Relaxed structures: Ga2O3

Biaxial strain was applied to Ga2O3 in the (10-10) plane. Positive strain is tensile. The atoms and the rest of the lattice relaxed, so that the only stress is the imposed one.

Ga2O3 (R-3c), relaxed in BLYP (SIESTA):
{"group": "R-3c", "cell": {"a": 5.148, "c": 13.793}, "sites": [["Ga", "12c", 0, 0, 0.1424], ["O", "18e", 0, 0.3022, 0.75]]}

Ga2O3 (R-3c), -1.2% biaxial strain in the (10-10) plane, relaxed in r2SCAN (our DFT code):
{"group": "C2/c", "cell": {"a": 8.72, "b": 4.925, "c": 5.285, "beta": 123.11}, "sites": [["Ga", "8f", 0.107, 0.2489, 0.0675], ["O", "4e", 0, 0.0538, 0.25], ["O", "8f", 0.1519, 0.402, 0.751]]}

Ga2O3 (R-3c), -1.2% biaxial strain in the (10-10) plane, relaxed in BLYP (SIESTA):
{"group": "C2/c", "cell": {"a": 9.004, "b": 5.086, "c": 5.431, "beta": 123.24}, "sites": [["Ga", "8f", 0.1093, 0.2487, 0.0742], ["O", "4e", 0, 0.0514, 0.25], ["O", "8f", 0.1513, 0.4017, 0.7508]]}

Ga2O3 (R-3c), -2.4% biaxial strain in the (10-10) plane, relaxed in r2SCAN (our DFT code):
{"group": "C2/c", "cell": {"a": 8.814, "b": 4.865, "c": 5.247, "beta": 123.55}, "sites": [["Ga", "8f", 0.1086, 0.2476, 0.069], ["O", "4e", 0, 0.0542, 0.25], ["O", "8f", 0.152, 0.4022, 0.752]]}

Ga2O3 (R-3c), -2.4% biaxial strain in the (10-10) plane, relaxed in BLYP (SIESTA):
{"group": "C2/c", "cell": {"a": 9.101, "b": 5.025, "c": 5.384, "beta": 123.56}, "sites": [["Ga", "8f", 0.111, 0.2473, 0.0754], ["O", "4e", 0, 0.0512, 0.25], ["O", "8f", 0.1518, 0.4022, 0.7519]]}

Ga2O3 (R-3c), -3.6% biaxial strain in the (10-10) plane, relaxed in r2SCAN (our DFT code):
{"group": "C2/c", "cell": {"a": 8.916, "b": 4.805, "c": 5.211, "beta": 124.02}, "sites": [["Ga", "8f", 0.1103, 0.2462, 0.0707], ["O", "4e", 0, 0.0549, 0.25], ["O", "8f", 0.1523, 0.4023, 0.7531]]}

Ga2O3 (R-3c), -3.6% biaxial strain in the (10-10) plane, relaxed in PBEsol (our DFT code):
{"group": "C2/c", "cell": {"a": 8.948, "b": 4.82, "c": 5.22, "beta": 124.12}, "sites": [["Ga", "8f", 0.1106, 0.2462, 0.0719], ["O", "4e", 0, 0.0543, 0.25], ["O", "8f", 0.1518, 0.4014, 0.7528]]}

Ga2O3 (R-3c), -3.6% biaxial strain in the (10-10) plane, relaxed in BLYP (SIESTA):
{"group": "C2/c", "cell": {"a": 9.204, "b": 4.963, "c": 5.344, "beta": 123.98}, "sites": [["Ga", "8f", 0.1128, 0.2457, 0.0768], ["O", "4e", 0, 0.0513, 0.25], ["O", "8f", 0.1522, 0.4027, 0.7531]]}

Ga2O3 (R-3c), -3.6% biaxial strain in the (10-10) plane, other dimensions held, relaxed in r2SCAN (our DFT code):
{"group": "C2/c", "cell": {"a": 8.633, "b": 4.805, "c": 5.19, "beta": 123.68}, "sites": [["Ga", "8f", 0.1078, 0.2481, 0.0686], ["O", "4e", 0, 0.0553, 0.25], ["O", "8f", 0.1517, 0.4015, 0.7516]]}

Ga2O3 (R-3c), -3.6% biaxial strain in the (10-10) plane, other dimensions held, relaxed in PBEsol (our DFT code):
{"group": "C2/c", "cell": {"a": 8.661, "b": 4.82, "c": 5.197, "beta": 123.74}, "sites": [["Ga", "8f", 0.1082, 0.2481, 0.07], ["O", "4e", 0, 0.0546, 0.25], ["O", "8f", 0.1513, 0.4009, 0.7515]]}

Ga2O3 (R-3c), -3.6% biaxial strain in the (10-10) plane, other dimensions held, relaxed in BLYP (SIESTA):
{"group": "C2/c", "cell": {"a": 8.917, "b": 4.963, "c": 5.336, "beta": 123.85}, "sites": [["Ga", "8f", 0.1099, 0.2478, 0.0746], ["O", "4e", 0, 0.0527, 0.25], ["O", "8f", 0.1512, 0.4015, 0.7515]]}
